TaNbC2 (P-6m2)

TaNbC2 was modelled from TaNbN2 (P3m1; itself made from NbN by substitution) by replacing N by C.

Method
VASP relaxed the cell in PBEsol, with PBE PAW potentials (C, Nb_sv, Ta_pv), a 520 eV cutoff, Gaussian smearing of 0.1 eV. A copy was also relaxed with the machine-learned potential SevenNet-0.

Computing times, on virtual CPUs of a shared server
Method | k-points | One run
PBEsol (VASP) | 14×14×7 | 81 s on 1 CPU
r2SCAN (VASP) | 14×14×7 | 4.8 min on 1 CPU
SevenNet-0 | n/a | under 1 s on 1 CPU
One run is the wall time to compute the 4-atom cell from scratch, at fixed geometry with those k-points, plus any analysis of its bands, orbitals and charges, which differs between methods.

The cell's proportions changed by 60% as it relaxed. The density of states is a broadened average over interpolated bands, and can be 20% or more from the value at the Fermi level itself. The formation energy's elemental references include diamond-cubic C.

Properties
Formation energy (eV/atom): PBEsol gives −0.442, SevenNet-0 gives −0.391
Volume per atom (Å³): PBEsol gives 12.90, SevenNet-0 gives 13.28
Bulk modulus (GPa): SevenNet-0 gives 239
Density of states at E_F (states/eV per atom): PBEsol gives 0.49

It has no band gap in PBEsol, and the states at the Fermi level are mainly Nb d and Ta d. With 19×19×9 k-points in place of 14×14×7, PBEsol gives a density of states at E_F of 0.45 states/eV per atom.

Experiment
A sample of this composition has been made, with a cell that fits Fm-3m (Demirskyi et al., 2022).

Stability
At 0 K, SevenNet-0 finds no imaginary vibration in a supercell of 32 atoms.

Structure
data_TaNbC2
_symmetry_space_group_name_H-M 'P-6m2'
_symmetry_Int_Tables_number 187
_cell_length_a 3.678
_cell_length_b 3.678
_cell_length_c 4.402
_cell_angle_alpha 90
_cell_angle_beta 90
_cell_angle_gamma 120
loop_
_atom_site_label
_atom_site_fract_x
_atom_site_fract_y
_atom_site_fract_z
C1 0.3333 0.6667 0
C2 0.6667 0.3333 0.5
Nb1 0.3333 0.6667 0.5
Ta1 0.6667 0.3333 0